Relaxed structures: TaNbN2

In TaNbN2, every N atom was replaced by C or P. Each began in the structure of TaNbN2, and the atoms and the lattice relaxed within its symmetry.

TaNbC2 (P-6), relaxed in PBE (VASP):
{"group": "P-6", "cell": {"a": 5.311, "c": 6.014}, "sites": [["C", "6l", 0.405, 0.0002, 0.248], ["Nb", "1d", "1/3", "2/3", 0.5], ["Nb", "2g", 0, 0, 0.263], ["Ta", "1c", "1/3", "2/3", 0], ["Ta", "1e", "2/3", "1/3", 0], ["Ta", "1f", "2/3", "1/3", 0.5]]}

TaNbP2 (P-6), unstable to distortion according to a learned potential, relaxed in PBE (VASP):
{"group": "P-6", "cell": {"a": 6.195, "c": 6.543}, "sites": [["Nb", "1d", "1/3", "2/3", 0.5], ["Nb", "2g", 0, 0, 0.2151], ["P", "6l", 0.387, 0.0004, 0.2495], ["Ta", "1c", "1/3", "2/3", 0], ["Ta", "1e", "2/3", "1/3", 0], ["Ta", "1f", "2/3", "1/3", 0.5]]}

TaNbC2 (P-6), held on the lattice of TaNbN2, relaxed in PBE (VASP):
{"group": "P-6", "cell": {"a": 5.236, "c": 5.83}, "sites": [["C", "6l", 0.0001, 0.4041, 0.25], ["Nb", "1d", "1/3", "2/3", 0.5], ["Nb", "2g", 0, 0, 0.2509], ["Ta", "1c", "1/3", "2/3", 0], ["Ta", "1e", "2/3", "1/3", 0], ["Ta", "1f", "2/3", "1/3", 0.5]]}
